Relaxed structures: Ti2Nb2Co5Ni

A uniaxial stress strained Ti2Nb2Co5Ni along [110]. Positive strain is tensile. Indices refer to the conventional cell of the ordered crystal (P4/mmm). The atoms and the rest of the lattice relaxed, so that the only stress is the imposed one.

Ti2Nb2Co5Ni (P4/mmm), -1.5% uniaxial strain along [110], spin-polarized, relaxed in PBE (VASP):
{"group": "Cmmm", "cell": {"a": 4.247, "b": 4.321, "c": 14.354}, "sites": [["Co", "2d", 0, 0, 0.5], ["Co", "4k", 0, 0, 0.087], ["Co", "4k", 0, 0, 0.2961], ["Nb", "4l", 0, 0.5, 0.183], ["Ni", "2b", 0, 0.5, 0], ["Ti", "4l", 0, 0.5, 0.397]]}

Ti2Nb2Co5Ni (P4/mmm), -0.75% uniaxial strain along [110], spin-polarized, relaxed in PBE (VASP):
{"group": "Cmmm", "cell": {"a": 4.279, "b": 4.317, "c": 14.296}, "sites": [["Co", "2d", 0, 0, 0.5], ["Co", "4k", 0, 0, 0.0874], ["Co", "4k", 0, 0, 0.2957], ["Nb", "4l", 0, 0.5, 0.1828], ["Ni", "2b", 0, 0.5, 0], ["Ti", "4l", 0, 0.5, 0.3969]]}

Ti2Nb2Co5Ni (P4/mmm), +0.75% uniaxial strain along [110], spin-polarized, relaxed in PBE (VASP):
{"group": "Cmmm", "cell": {"a": 4.306, "b": 4.344, "c": 14.192}, "sites": [["Co", "2d", 0, 0, 0.5], ["Co", "4k", 0, 0, 0.0881], ["Co", "4k", 0, 0, 0.2949], ["Nb", "4l", 0, 0.5, 0.1827], ["Ni", "2b", 0, 0.5, 0], ["Ti", "4l", 0, 0.5, 0.3969]]}

Ti2Nb2Co5Ni (P4/mmm), +1.5% uniaxial strain along [110], spin-polarized, relaxed in PBE (VASP):
{"group": "Cmmm", "cell": {"a": 4.301, "b": 4.376, "c": 14.143}, "sites": [["Co", "2d", 0, 0, 0.5], ["Co", "4k", 0, 0, 0.0885], ["Co", "4k", 0, 0, 0.2946], ["Nb", "4l", 0, 0.5, 0.1827], ["Ni", "2b", 0, 0.5, 0], ["Ti", "4l", 0, 0.5, 0.3969]]}

Ti2Nb2Co5Ni (P4/mmm), +1.5% uniaxial strain along [110], other dimensions held, spin-polarized, relaxed in PBE (VASP):
{"group": "Cmmm", "cell": {"a": 4.311, "b": 4.376, "c": 14.243}, "sites": [["Co", "2d", 0, 0, 0.5], ["Co", "4k", 0, 0, 0.0882], ["Co", "4k", 0, 0, 0.2945], ["Nb", "4l", 0, 0.5, 0.1824], ["Ni", "2b", 0, 0.5, 0], ["Ti", "4l", 0, 0.5, 0.3967]]}
